Relaxed structures: Rb2PbCl4

In Rb2PbCl4, every Rb atom was replaced by K or Cs. Each began in the structure of Rb2PbCl4, and the atoms and the lattice relaxed within its symmetry.

Rb2PbCl4 (C2/m), relaxed in PBEsol (VASP):
{"group": "C2/m", "cell": {"a": 13.215, "b": 4.288, "c": 8.759, "beta": 116.47}, "sites": [["Cl", "4i", 0.0598, 0, 0.3538], ["Cl", "4i", 0.1612, 0.5, 0.0622], ["Pb", "2a", 0, 0, 0], ["Rb", "4i", 0.1528, 0.5, 0.6746]]}

Rb2PbCl4 (C2/m), relaxed in N12 (VASP) (doubtful: it relaxed to a cell whose proportions differ from the given one's by over 8%):
{"group": "C2/m", "cell": {"a": 14.646, "b": 4.268, "c": 8.902, "beta": 120.57}, "sites": [["Cl", "4i", 0.0437, 0, 0.3488], ["Cl", "4i", 0.1556, 0.5, 0.0761], ["Pb", "2a", 0, 0, 0], ["Rb", "4i", 0.1452, 0.5, 0.6866]]}

Rb2PbCl4 (C2/m), relaxed in WC (SIESTA):
{"group": "C2/m", "cell": {"a": 12.84, "b": 4.331, "c": 8.742, "beta": 114.84}, "sites": [["Cl", "4i", 0.0626, 0, 0.3548], ["Cl", "4i", 0.1639, 0.5, 0.0592], ["Pb", "2a", 0, 0, 0], ["Rb", "4i", 0.1561, 0.5, 0.6716]]}

K2PbCl4 (C2/m), relaxed in r2SCAN (VASP):
{"group": "C2/m", "cell": {"a": 14.079, "b": 4.162, "c": 8.754, "beta": 121.28}, "sites": [["Cl", "4i", 0.0521, 0, 0.3599], ["Cl", "4i", 0.1657, 0.5, 0.0777], ["K", "4i", 0.1417, 0.5, 0.6859], ["Pb", "2a", 0, 0, 0]]}

K2PbCl4 (C2/m), relaxed in WC (SIESTA):
{"group": "C2/m", "cell": {"a": 13.888, "b": 4.136, "c": 8.681, "beta": 120.16}, "sites": [["Cl", "4i", 0.0503, 0, 0.3597], ["Cl", "4i", 0.166, 0.5, 0.0731], ["K", "4i", 0.1432, 0.5, 0.6839], ["Pb", "2a", 0, 0, 0]]}

Cs2PbCl4 (C2/m), relaxed in N12 (VASP) (doubtful: it relaxed to a cell whose proportions differ from the given one's by over 8%):
{"group": "C2/m", "cell": {"a": 14.81, "b": 4.398, "c": 9.089, "beta": 118.44}, "sites": [["Cl", "4i", 0.0445, 0, 0.3403], ["Cl", "4i", 0.1471, 0.5, 0.0687], ["Cs", "4i", 0.1503, 0.5, 0.6822], ["Pb", "2a", 0, 0, 0]]}

Cs2PbCl4 (C2/m), relaxed in r2SCAN (VASP):
{"group": "C2/m", "cell": {"a": 13.364, "b": 4.445, "c": 9.133, "beta": 114.31}, "sites": [["Cl", "4i", 0.0609, 0, 0.3413], ["Cl", "4i", 0.154, 0.5, 0.0523], ["Cs", "4i", 0.1587, 0.5, 0.6707], ["Pb", "2a", 0, 0, 0]]}

Cs2PbCl4 (C2/m), relaxed in WC (SIESTA):
{"group": "C2/m", "cell": {"a": 13.015, "b": 4.413, "c": 8.956, "beta": 113.43}, "sites": [["Cl", "4i", 0.06, 0, 0.345], ["Cl", "4i", 0.1576, 0.5, 0.0531], ["Cs", "4i", 0.1589, 0.5, 0.6703], ["Pb", "2a", 0, 0, 0]]}

K2PbCl4 (C2/m), held on the lattice of Rb2PbCl4, relaxed in PBEsol (VASP):
{"group": "C2/m", "cell": {"a": 13.216, "b": 4.288, "c": 8.759, "beta": 116.47}, "sites": [["Cl", "4i", 0.0503, 0, 0.3513], ["Cl", "4i", 0.1648, 0.5, 0.0721], ["K", "4i", 0.1459, 0.5, 0.6829], ["Pb", "2a", 0, 0, 0]]}

K2PbCl4 (C2/m), held on the lattice of Rb2PbCl4, relaxed in N12 (VASP) (doubtful: it relaxed to a cell whose proportions differ from the given one's by over 8%):
{"group": "C2/m", "cell": {"a": 14.653, "b": 4.268, "c": 8.902, "beta": 120.61}, "sites": [["Cl", "4i", 0.0354, 0, 0.3446], ["Cl", "4i", 0.1591, 0.5, 0.0823], ["K", "4i", 0.14, 0.5, 0.6966], ["Pb", "2a", 0, 0, 0]]}

K2PbCl4 (C2/m), held on the lattice of Rb2PbCl4, relaxed in r2SCAN (VASP):
{"group": "C2/m", "cell": {"a": 13.072, "b": 4.36, "c": 8.847, "beta": 115.92}, "sites": [["Cl", "4i", 0.0553, 0, 0.3525], ["Cl", "4i", 0.1659, 0.5, 0.0716], ["K", "4i", 0.1487, 0.5, 0.6787], ["Pb", "2a", 0, 0, 0]]}

K2PbCl4 (C2/m), held on the lattice of Rb2PbCl4, relaxed in WC (SIESTA):
{"group": "C2/m", "cell": {"a": 12.823, "b": 4.331, "c": 8.742, "beta": 114.8}, "sites": [["Cl", "4i", 0.0555, 0, 0.3539], ["Cl", "4i", 0.1671, 0.5, 0.0674], ["K", "4i", 0.15, 0.5, 0.6776], ["Pb", "2a", 0, 0, 0]]}
